Nb3ReS8 (R3m)

This crystal was derived from WS2 (R3m) by replacing 25% of the W by Mo in an ordered pattern, then replacing W by Nb, then replacing Mo by Re.

The geometry is from PBE+D3(BJ) (GPAW, 550 eV cutoff) under symmetry constraints.

Computing times, on virtual CPUs of a shared server
Method | k-points | One run
PBE+D3(BJ) (GPAW) | 5×5×5 | 2.5 min on 8 CPUs
TPSS (VASP) | 5×5×5 | not given
One run is the wall time to compute the 12-atom cell from scratch, at fixed geometry with those k-points, plus any analysis of its bands, orbitals and charges, which differs between methods.

Spin-orbit coupling is left out of the properties listed below, though the crystal holds Re. The formation energy's elemental references include the S8 molecule.

Band gap (eV): PBE+D3(BJ) gives 0.12
Formation energy (eV/atom): PBE+D3(BJ) gives −1.129
Volume per atom (Å³): PBE+D3(BJ) gives 17.89

The PBE+D3(BJ) gap is so narrow that the bands may be crossed or inverted. The tight-binding model GFN1-xTB disagrees on the volume per atom, giving 15.52 Å³.

At 0 K, local-orbital LDA in the program SIESTA finds no imaginary vibration at the zone centre.

{"space_group": "R3m (No. 160, hexagonal axes)", "abc_angstrom": [6.497, 6.497, 17.612], "angles": [90, 90, 120], "sites": [["S", "9b", 0.3282, 0.1641, 0.0879], ["S", "3a", 0, 0, 0.4264], ["S", "3a", 0, 0, 0.2421], ["S", "9b", 0.5025, 0.0051, 0.2468], ["Re", "3a", 0, 0, 0.0007], ["Nb", "9b", 0.0106, 0.5053, 0.0005]]}

Nb has 6 S at 2.43 to 2.46 Å; Re has 6 S at 2.40 Å.